Relaxed structures: AlB2

A uniaxial stress strained AlB2 along [1-100]. Positive strain is tensile. The atoms and the rest of the lattice relaxed, so that the only stress is the imposed one.

AlB2 (P6/mmm), relaxed in LDA (VASP):
{"group": "P6/mmm", "cell": {"a": 2.98, "c": 3.237}, "sites": [["Al", "1a", 0, 0, 0], ["B", "2d", "1/3", "2/3", 0.5]]}

AlB2 (P6/mmm), relaxed in MS1 (VASP):
{"group": "P6/mmm", "cell": {"a": 2.99, "c": 3.358}, "sites": [["Al", "1a", 0, 0, 0], ["B", "2d", "1/3", "2/3", 0.5]]}

AlB2 (P6/mmm), relaxed in r2SCAN+D3(BJ)-ATM (our DFT code):
{"group": "P6/mmm", "cell": {"a": 2.986, "c": 3.252}, "sites": [["Al", "1a", 0, 0, 0], ["B", "2d", "1/3", "2/3", 0.5]]}

AlB2 (P6/mmm), relaxed in HSE12 (our DFT code):
{"group": "P6/mmm", "cell": {"a": 2.989, "c": 3.255}, "sites": [["Al", "1a", 0, 0, 0], ["B", "2d", "1/3", "2/3", 0.5]]}

AlB2 (P6/mmm), -2% uniaxial strain along [1-100], relaxed in r2SCAN (our DFT code):
{"group": "Cmmm", "cell": {"a": 3.005, "b": 5.083, "c": 3.268}, "sites": [["Al", "2a", 0, 0, 0], ["B", "4j", 0, 0.3328, 0.5]]}

AlB2 (P6/mmm), -2% uniaxial strain along [1-100], relaxed in PBEsol (our DFT code):
{"group": "Cmmm", "cell": {"a": 3.009, "b": 5.089, "c": 3.264}, "sites": [["Al", "2a", 0, 0, 0], ["B", "4j", 0, 0.3327, 0.5]]}

AlB2 (P6/mmm), -2% uniaxial strain along [1-100], relaxed in LDA (VASP):
{"group": "Cmmm", "cell": {"a": 2.991, "b": 5.058, "c": 3.238}, "sites": [["Al", "2a", 0, 0, 0], ["B", "4j", 0, 0.3327, 0.5]]}

AlB2 (P6/mmm), -2% uniaxial strain along [1-100], relaxed in MS1 (VASP):
{"group": "Cmmm", "cell": {"a": 3.001, "b": 5.076, "c": 3.355}, "sites": [["Al", "2a", 0, 0, 0], ["B", "4j", 0, 0.3329, 0.5]]}

AlB2 (P6/mmm), -2% uniaxial strain along [1-100], relaxed in r2SCAN+D3(BJ)-ATM (our DFT code):
{"group": "Cmmm", "cell": {"a": 2.996, "b": 5.069, "c": 3.253}, "sites": [["Al", "2a", 0, 0, 0], ["B", "4j", 0, 0.3328, 0.5]]}

AlB2 (P6/mmm), -2% uniaxial strain along [1-100], relaxed in HSE06 (our DFT code):
{"group": "Cmmm", "cell": {"a": 3.005, "b": 5.08, "c": 3.269}, "sites": [["Al", "2a", 0, 0, 0], ["B", "4j", 0, 0.3327, 0.5]]}

AlB2 (P6/mmm), -2% uniaxial strain along [1-100], relaxed in HSE12 (our DFT code):
{"group": "Cmmm", "cell": {"a": 3.0, "b": 5.074, "c": 3.263}, "sites": [["Al", "2a", 0, 0, 0], ["B", "4j", 0, 0.3327, 0.5]]}

AlB2 (P6/mmm), -1% uniaxial strain along [1-100], relaxed in r2SCAN (our DFT code):
{"group": "Cmmm", "cell": {"a": 3.0, "b": 5.135, "c": 3.266}, "sites": [["Al", "2a", 0, 0, 0], ["B", "4j", 0, 0.3331, 0.5]]}

AlB2 (P6/mmm), -1% uniaxial strain along [1-100], relaxed in PBEsol (our DFT code):
{"group": "Cmmm", "cell": {"a": 3.003, "b": 5.141, "c": 3.263}, "sites": [["Al", "2a", 0, 0, 0], ["B", "4j", 0, 0.3331, 0.5]]}

AlB2 (P6/mmm), -1% uniaxial strain along [1-100], relaxed in LDA (VASP):
{"group": "Cmmm", "cell": {"a": 2.985, "b": 5.11, "c": 3.237}, "sites": [["Al", "2a", 0, 0, 0], ["B", "4j", 0, 0.3331, 0.5]]}

AlB2 (P6/mmm), -1% uniaxial strain along [1-100], relaxed in MS1 (VASP):
{"group": "Cmmm", "cell": {"a": 2.995, "b": 5.128, "c": 3.356}, "sites": [["Al", "2a", 0, 0, 0], ["B", "4j", 0, 0.3331, 0.5]]}

AlB2 (P6/mmm), -1% uniaxial strain along [1-100], relaxed in r2SCAN+D3(BJ)-ATM (our DFT code):
{"group": "Cmmm", "cell": {"a": 2.991, "b": 5.12, "c": 3.251}, "sites": [["Al", "2a", 0, 0, 0], ["B", "4j", 0, 0.3331, 0.5]]}

AlB2 (P6/mmm), -1% uniaxial strain along [1-100], relaxed in HSE06 (our DFT code):
{"group": "Cmmm", "cell": {"a": 2.998, "b": 5.132, "c": 3.267}, "sites": [["Al", "2a", 0, 0, 0], ["B", "4j", 0, 0.333, 0.5]]}

AlB2 (P6/mmm), -1% uniaxial strain along [1-100], relaxed in HSE12 (our DFT code):
{"group": "Cmmm", "cell": {"a": 2.993, "b": 5.126, "c": 3.258}, "sites": [["Al", "2a", 0, 0, 0], ["B", "4j", 0, 0.3331, 0.5]]}

AlB2 (P6/mmm), +1% uniaxial strain along [1-100], relaxed in r2SCAN (our DFT code):
{"group": "Cmmm", "cell": {"a": 2.99, "b": 5.238, "c": 3.268}, "sites": [["Al", "2a", 0, 0, 0], ["B", "4j", 0, 0.3335, 0.5]]}

AlB2 (P6/mmm), +1% uniaxial strain along [1-100], relaxed in PBEsol (our DFT code):
{"group": "Cmmm", "cell": {"a": 2.994, "b": 5.245, "c": 3.264}, "sites": [["Al", "2a", 0, 0, 0], ["B", "4j", 0, 0.3336, 0.5]]}

AlB2 (P6/mmm), +1% uniaxial strain along [1-100], relaxed in LDA (VASP):
{"group": "Cmmm", "cell": {"a": 2.975, "b": 5.213, "c": 3.239}, "sites": [["Al", "2a", 0, 0, 0], ["B", "4j", 0, 0.3336, 0.5]]}

AlB2 (P6/mmm), +1% uniaxial strain along [1-100], relaxed in MS1 (VASP):
{"group": "Cmmm", "cell": {"a": 2.986, "b": 5.231, "c": 3.349}, "sites": [["Al", "2a", 0, 0, 0], ["B", "4j", 0, 0.3335, 0.5]]}

AlB2 (P6/mmm), +1% uniaxial strain along [1-100], relaxed in r2SCAN+D3(BJ)-ATM (our DFT code):
{"group": "Cmmm", "cell": {"a": 2.981, "b": 5.224, "c": 3.254}, "sites": [["Al", "2a", 0, 0, 0], ["B", "4j", 0, 0.3335, 0.5]]}

AlB2 (P6/mmm), +1% uniaxial strain along [1-100], relaxed in HSE06 (our DFT code):
{"group": "Cmmm", "cell": {"a": 2.989, "b": 5.236, "c": 3.266}, "sites": [["Al", "2a", 0, 0, 0], ["B", "4j", 0, 0.3335, 0.5]]}

AlB2 (P6/mmm), +1% uniaxial strain along [1-100], relaxed in HSE12 (our DFT code):
{"group": "Cmmm", "cell": {"a": 2.985, "b": 5.229, "c": 3.256}, "sites": [["Al", "2a", 0, 0, 0], ["B", "4j", 0, 0.3335, 0.5]]}

AlB2 (P6/mmm), +2% uniaxial strain along [1-100], relaxed in r2SCAN (our DFT code):
{"group": "Cmmm", "cell": {"a": 2.985, "b": 5.29, "c": 3.268}, "sites": [["Al", "2a", 0, 0, 0], ["B", "4j", 0, 0.3336, 0.5]]}

AlB2 (P6/mmm), +2% uniaxial strain along [1-100], relaxed in PBEsol (our DFT code):
{"group": "Cmmm", "cell": {"a": 2.989, "b": 5.297, "c": 3.264}, "sites": [["Al", "2a", 0, 0, 0], ["B", "4j", 0, 0.3337, 0.5]]}

AlB2 (P6/mmm), +2% uniaxial strain along [1-100], relaxed in LDA (VASP):
{"group": "Cmmm", "cell": {"a": 2.97, "b": 5.265, "c": 3.24}, "sites": [["Al", "2a", 0, 0, 0], ["B", "4j", 0, 0.3338, 0.5]]}

AlB2 (P6/mmm), +2% uniaxial strain along [1-100], relaxed in MS1 (VASP):
{"group": "Cmmm", "cell": {"a": 2.981, "b": 5.283, "c": 3.347}, "sites": [["Al", "2a", 0, 0, 0], ["B", "4j", 0, 0.3337, 0.5]]}

AlB2 (P6/mmm), +2% uniaxial strain along [1-100], relaxed in r2SCAN+D3(BJ)-ATM (our DFT code):
{"group": "Cmmm", "cell": {"a": 2.977, "b": 5.275, "c": 3.254}, "sites": [["Al", "2a", 0, 0, 0], ["B", "4j", 0, 0.3336, 0.5]]}

AlB2 (P6/mmm), +2% uniaxial strain along [1-100], relaxed in HSE06 (our DFT code):
{"group": "Cmmm", "cell": {"a": 2.984, "b": 5.287, "c": 3.267}, "sites": [["Al", "2a", 0, 0, 0], ["B", "4j", 0, 0.3336, 0.5]]}

AlB2 (P6/mmm), +2% uniaxial strain along [1-100], relaxed in HSE12 (our DFT code):
{"group": "Cmmm", "cell": {"a": 2.981, "b": 5.281, "c": 3.259}, "sites": [["Al", "2a", 0, 0, 0], ["B", "4j", 0, 0.3336, 0.5]]}

AlB2 (P6/mmm), +2% uniaxial strain along [1-100], other dimensions held, relaxed in r2SCAN (our DFT code):
{"group": "Cmmm", "cell": {"a": 2.994, "b": 5.29, "c": 3.267}, "sites": [["Al", "2a", 0, 0, 0], ["B", "4j", 0, 0.3336, 0.5]]}

AlB2 (P6/mmm), +2% uniaxial strain along [1-100], other dimensions held, relaxed in PBEsol (our DFT code):
{"group": "Cmmm", "cell": {"a": 2.998, "b": 5.297, "c": 3.263}, "sites": [["Al", "2a", 0, 0, 0], ["B", "4j", 0, 0.3337, 0.5]]}

AlB2 (P6/mmm), +2% uniaxial strain along [1-100], other dimensions held, relaxed in LDA (VASP):
{"group": "Cmmm", "cell": {"a": 2.98, "b": 5.265, "c": 3.237}, "sites": [["Al", "2a", 0, 0, 0], ["B", "4j", 0, 0.3337, 0.5]]}

AlB2 (P6/mmm), +2% uniaxial strain along [1-100], other dimensions held, relaxed in MS1 (VASP):
{"group": "Cmmm", "cell": {"a": 2.99, "b": 5.283, "c": 3.359}, "sites": [["Al", "2a", 0, 0, 0], ["B", "4j", 0, 0.3336, 0.5]]}

AlB2 (P6/mmm), +2% uniaxial strain along [1-100], other dimensions held, relaxed in r2SCAN+D3(BJ)-ATM (our DFT code):
{"group": "Cmmm", "cell": {"a": 2.986, "b": 5.275, "c": 3.253}, "sites": [["Al", "2a", 0, 0, 0], ["B", "4j", 0, 0.3336, 0.5]]}

AlB2 (P6/mmm), +2% uniaxial strain along [1-100], other dimensions held, relaxed in HSE06 (our DFT code):
{"group": "Cmmm", "cell": {"a": 2.993, "b": 5.287, "c": 3.265}, "sites": [["Al", "2a", 0, 0, 0], ["B", "4j", 0, 0.3335, 0.5]]}

AlB2 (P6/mmm), +2% uniaxial strain along [1-100], other dimensions held, relaxed in HSE12 (our DFT code):
{"group": "Cmmm", "cell": {"a": 2.989, "b": 5.281, "c": 3.255}, "sites": [["Al", "2a", 0, 0, 0], ["B", "4j", 0, 0.3335, 0.5]]}
